Relaxed structures: NiPdCu4Zn6

In NiPdCu4Zn6, every Ni atom was replaced by Co or Pt. Each began in the structure of NiPdCu4Zn6, and the atoms and the lattice relaxed within its symmetry.

NiPdCu4Zn6 (I4/mmm), relaxed in r2SCAN (doubtful: the k-mesh, or the interpolation on it, may be too coarse):
{"group": "I4/mmm", "cell": {"a": 4.045, "c": 18.464}, "sites": [["Cu", "4e", 0, 0, 0.1678], ["Cu", "4e", 0, 0, 0.3328], ["Ni", "2b", 0, 0, 0.5], ["Pd", "2a", 0, 0, 0], ["Zn", "4d", 0, 0.5, 0.25], ["Zn", "8g", 0, 0.5, 0.0851]]}

NiPdCu4Zn6 (I4/mmm), relaxed in PBEsol (doubtful: the k-mesh, or the interpolation on it, may be too coarse):
{"group": "I4/mmm", "cell": {"a": 4.017, "c": 18.514}, "sites": [["Cu", "4e", 0, 0, 0.1677], ["Cu", "4e", 0, 0, 0.3327], ["Ni", "2b", 0, 0, 0.5], ["Pd", "2a", 0, 0, 0], ["Zn", "4d", 0, 0.5, 0.25], ["Zn", "8g", 0, 0.5, 0.0851]]}

NiPdCu4Zn6 (I4/mmm), relaxed in r2SCAN+rVV10 (doubtful: the k-mesh, or the interpolation on it, may be too coarse):
{"group": "I4/mmm", "cell": {"a": 4.03, "c": 18.365}, "sites": [["Cu", "4e", 0, 0, 0.1678], ["Cu", "4e", 0, 0, 0.3328], ["Ni", "2b", 0, 0, 0.5], ["Pd", "2a", 0, 0, 0], ["Zn", "4d", 0, 0.5, 0.25], ["Zn", "8g", 0, 0.5, 0.0852]]}

NiPdCu4Zn6 (I4/mmm), relaxed in HISS (doubtful: the k-mesh, or the interpolation on it, may be too coarse):
{"group": "I4/mmm", "cell": {"a": 4.141, "c": 18.12}, "sites": [["Cu", "4e", 0, 0, 0.1665], ["Cu", "4e", 0, 0, 0.3339], ["Ni", "2b", 0, 0, 0.5], ["Pd", "2a", 0, 0, 0], ["Zn", "4d", 0, 0.5, 0.25], ["Zn", "8g", 0, 0.5, 0.0831]]}

NiPdCu4Zn6 (I4/mmm), relaxed in HSE06 (doubtful: the k-mesh, or the interpolation on it, may be too coarse):
{"group": "I4/mmm", "cell": {"a": 4.149, "c": 18.237}, "sites": [["Cu", "4e", 0, 0, 0.1666], ["Cu", "4e", 0, 0, 0.3339], ["Ni", "2b", 0, 0, 0.5], ["Pd", "2a", 0, 0, 0], ["Zn", "4d", 0, 0.5, 0.25], ["Zn", "8g", 0, 0.5, 0.0833]]}

CoPdCu4Zn6 (I4/mmm), relaxed in PBEsol:
{"group": "I4/mmm", "cell": {"a": 4.041, "c": 18.219}, "sites": [["Co", "2b", 0, 0, 0.5], ["Cu", "4e", 0, 0, 0.1678], ["Cu", "4e", 0, 0, 0.3343], ["Pd", "2a", 0, 0, 0], ["Zn", "4d", 0, 0.5, 0.25], ["Zn", "8g", 0, 0.5, 0.0844]]}

CoPdCu4Zn6 (I4/mmm), relaxed in r2SCAN+rVV10:
{"group": "I4/mmm", "cell": {"a": 4.045, "c": 18.153}, "sites": [["Co", "2b", 0, 0, 0.5], ["Cu", "4e", 0, 0, 0.168], ["Cu", "4e", 0, 0, 0.3344], ["Pd", "2a", 0, 0, 0], ["Zn", "4d", 0, 0.5, 0.25], ["Zn", "8g", 0, 0.5, 0.0846]]}

CoPdCu4Zn6 (I4/mmm), relaxed in HISS:
{"group": "I4/mmm", "cell": {"a": 4.112, "c": 18.261}, "sites": [["Co", "2b", 0, 0, 0.5], ["Cu", "4e", 0, 0, 0.1664], ["Cu", "4e", 0, 0, 0.3349], ["Pd", "2a", 0, 0, 0], ["Zn", "4d", 0, 0.5, 0.25], ["Zn", "8g", 0, 0.5, 0.0827]]}

CoPdCu4Zn6 (I4/mmm), relaxed in HSE06:
{"group": "I4/mmm", "cell": {"a": 4.106, "c": 18.505}, "sites": [["Co", "2b", 0, 0, 0.5], ["Cu", "4e", 0, 0, 0.1669], ["Cu", "4e", 0, 0, 0.3354], ["Pd", "2a", 0, 0, 0], ["Zn", "4d", 0, 0.5, 0.25], ["Zn", "8g", 0, 0.5, 0.0825]]}

PdPtCu4Zn6 (I4/mmm), relaxed in PBEsol (doubtful: the k-mesh, or the interpolation on it, may be too coarse):
{"group": "I4/mmm", "cell": {"a": 4.196, "c": 17.488}, "sites": [["Cu", "4e", 0, 0, 0.1705], ["Cu", "4e", 0, 0, 0.3308], ["Pd", "2a", 0, 0, 0], ["Pt", "2b", 0, 0, 0.5], ["Zn", "4d", 0, 0.5, 0.25], ["Zn", "8g", 0, 0.5, 0.0896]]}

PdPtCu4Zn6 (I4/mmm), relaxed in r2SCAN+rVV10 (doubtful: the k-mesh, or the interpolation on it, may be too coarse):
{"group": "I4/mmm", "cell": {"a": 4.194, "c": 17.498}, "sites": [["Cu", "4e", 0, 0, 0.1706], ["Cu", "4e", 0, 0, 0.3307], ["Pd", "2a", 0, 0, 0], ["Pt", "2b", 0, 0, 0.5], ["Zn", "4d", 0, 0.5, 0.25], ["Zn", "8g", 0, 0.5, 0.0897]]}

PdPtCu4Zn6 (I4/mmm), relaxed in HISS (doubtful: the k-mesh, or the interpolation on it, may be too coarse):
{"group": "I4/mmm", "cell": {"a": 4.245, "c": 17.734}, "sites": [["Cu", "4e", 0, 0, 0.1705], ["Cu", "4e", 0, 0, 0.332], ["Pd", "2a", 0, 0, 0], ["Pt", "2b", 0, 0, 0.5], ["Zn", "4d", 0, 0.5, 0.25], ["Zn", "8g", 0, 0.5, 0.0878]]}

PdPtCu4Zn6 (I4/mmm), relaxed in HSE06 (doubtful: the k-mesh, or the interpolation on it, may be too coarse):
{"group": "I4/mmm", "cell": {"a": 4.261, "c": 17.783}, "sites": [["Cu", "4e", 0, 0, 0.1703], ["Cu", "4e", 0, 0, 0.3318], ["Pd", "2a", 0, 0, 0], ["Pt", "2b", 0, 0, 0.5], ["Zn", "4d", 0, 0.5, 0.25], ["Zn", "8g", 0, 0.5, 0.0877]]}
